Relaxed structures: Pb2SSe

In Pb2SSe, every Pb atom was replaced by Ge, Cd or Sn. Each began in the structure of Pb2SSe, and the atoms and the lattice relaxed within its symmetry.

Sn2SSe (R-3m), held on the lattice of Pb2SSe, relaxed in PBEsol (VASP):
{"group": "R-3m", "cell": {"a": 4.243, "c": 20.781}, "sites": [["S", "3b", 0, 0, 0.5], ["Se", "3a", 0, 0, 0], ["Sn", "6c", 0, 0, 0.2467]]}
